Relaxed structures: MnS

Hydrostatic pressure was applied to MnS. The atoms and the lattice relaxed at each pressure.

MnS (P63mc), spin-polarized, not the ground state, relaxed in PBEsol (VASP):
{"group": "P6_3mc", "cell": {"a": 3.936, "c": 6.337}, "sites": [["Mn", "2b", "1/3", "2/3", 0.9966], ["S", "2b", "1/3", "2/3", 0.3761]]}

MnS (P63mc), spin-polarized, not the ground state, relaxed in BLYP (Quantum ESPRESSO):
{"group": "P6_3mc", "cell": {"a": 4.074, "c": 6.598}, "sites": [["Mn", "2b", "1/3", "2/3", 0.9974], ["S", "2b", "1/3", "2/3", 0.3753]]}

MnS (P63mc), spin-polarized, not the ground state, relaxed in r2SCAN (GPAW):
{"group": "P6_3mc", "cell": {"a": 4.012, "c": 6.47}, "sites": [["Mn", "2b", "1/3", "2/3", 0.997], ["S", "2b", "1/3", "2/3", 0.3757]]}

MnS (P63mc), spin-polarized, not the ground state, relaxed in mBEEF (VASP):
{"group": "P6_3mc", "cell": {"a": 4.01, "c": 6.474}, "sites": [["Mn", "2b", "1/3", "2/3", 0.9992], ["S", "2b", "1/3", "2/3", 0.3735]]}

MnS (P63mc), at 0.5 GPa, spin-polarized, not the ground state, relaxed in PBEsol (VASP):
{"group": "P6_3mc", "cell": {"a": 3.921, "c": 6.316}, "sites": [["Mn", "2b", "1/3", "2/3", 0.9966], ["S", "2b", "1/3", "2/3", 0.3761]]}

MnS (P63mc), at 0.5 GPa, spin-polarized, not the ground state, relaxed in BLYP (Quantum ESPRESSO):
{"group": "P6_3mc", "cell": {"a": 4.062, "c": 6.576}, "sites": [["Mn", "2b", "1/3", "2/3", 0.9974], ["S", "2b", "1/3", "2/3", 0.3753]]}

MnS (P63mc), at 0.5 GPa, spin-polarized, not the ground state, relaxed in r2SCAN (GPAW):
{"group": "P6_3mc", "cell": {"a": 4.002, "c": 6.452}, "sites": [["Mn", "2b", "1/3", "2/3", 0.9969], ["S", "2b", "1/3", "2/3", 0.3758]]}

MnS (P63mc), at 0.5 GPa, spin-polarized, not the ground state, relaxed in mBEEF (VASP):
{"group": "P6_3mc", "cell": {"a": 4.004, "c": 6.456}, "sites": [["Mn", "2b", "1/3", "2/3", 0.9989], ["S", "2b", "1/3", "2/3", 0.3738]]}

MnS (P63mc), at 1 GPa, spin-polarized, not the ground state, relaxed in PBEsol (VASP):
{"group": "P6_3mc", "cell": {"a": 3.905, "c": 6.295}, "sites": [["Mn", "2b", "1/3", "2/3", 0.9967], ["S", "2b", "1/3", "2/3", 0.376]]}

MnS (P63mc), at 1 GPa, spin-polarized, not the ground state, relaxed in BLYP (Quantum ESPRESSO):
{"group": "P6_3mc", "cell": {"a": 4.049, "c": 6.556}, "sites": [["Mn", "2b", "1/3", "2/3", 0.9974], ["S", "2b", "1/3", "2/3", 0.3753]]}

MnS (P63mc), at 1 GPa, spin-polarized, not the ground state, relaxed in r2SCAN (GPAW):
{"group": "P6_3mc", "cell": {"a": 3.993, "c": 6.436}, "sites": [["Mn", "2b", "1/3", "2/3", 0.9969], ["S", "2b", "1/3", "2/3", 0.3758]]}

MnS (P63mc), at 1 GPa, spin-polarized, not the ground state, relaxed in mBEEF (VASP):
{"group": "P6_3mc", "cell": {"a": 3.995, "c": 6.444}, "sites": [["Mn", "2b", "1/3", "2/3", 0.9989], ["S", "2b", "1/3", "2/3", 0.3738]]}

MnS (P63mc), at 1.5 GPa, spin-polarized, not the ground state, relaxed in PBEsol (VASP):
{"group": "P6_3mc", "cell": {"a": 3.891, "c": 6.276}, "sites": [["Mn", "2b", "1/3", "2/3", 0.9968], ["S", "2b", "1/3", "2/3", 0.3759]]}

MnS (P63mc), at 1.5 GPa, spin-polarized, not the ground state, relaxed in BLYP (Quantum ESPRESSO):
{"group": "P6_3mc", "cell": {"a": 4.037, "c": 6.537}, "sites": [["Mn", "2b", "1/3", "2/3", 0.9974], ["S", "2b", "1/3", "2/3", 0.3753]]}

MnS (P63mc), at 1.5 GPa, spin-polarized, not the ground state, relaxed in r2SCAN (GPAW):
{"group": "P6_3mc", "cell": {"a": 3.984, "c": 6.42}, "sites": [["Mn", "2b", "1/3", "2/3", 0.9969], ["S", "2b", "1/3", "2/3", 0.3758]]}

MnS (P63mc), at 1.5 GPa, spin-polarized, not the ground state, relaxed in mBEEF (VASP):
{"group": "P6_3mc", "cell": {"a": 3.986, "c": 6.433}, "sites": [["Mn", "2b", "1/3", "2/3", 0.9989], ["S", "2b", "1/3", "2/3", 0.3738]]}

MnS (P63mc), at 2 GPa, spin-polarized, not the ground state, relaxed in PBEsol (VASP):
{"group": "P6_3mc", "cell": {"a": 3.878, "c": 6.256}, "sites": [["Mn", "2b", "1/3", "2/3", 0.9968], ["S", "2b", "1/3", "2/3", 0.3759]]}

MnS (P63mc), at 2 GPa, spin-polarized, not the ground state, relaxed in BLYP (Quantum ESPRESSO):
{"group": "P6_3mc", "cell": {"a": 4.025, "c": 6.518}, "sites": [["Mn", "2b", "1/3", "2/3", 0.9974], ["S", "2b", "1/3", "2/3", 0.3753]]}

MnS (P63mc), at 2 GPa, spin-polarized, not the ground state, relaxed in r2SCAN (GPAW):
{"group": "P6_3mc", "cell": {"a": 3.976, "c": 6.404}, "sites": [["Mn", "2b", "1/3", "2/3", 0.9968], ["S", "2b", "1/3", "2/3", 0.3759]]}

MnS (P63mc), at 2 GPa, spin-polarized, not the ground state, relaxed in mBEEF (VASP):
{"group": "P6_3mc", "cell": {"a": 3.976, "c": 6.424}, "sites": [["Mn", "2b", "1/3", "2/3", 0.9989], ["S", "2b", "1/3", "2/3", 0.3738]]}
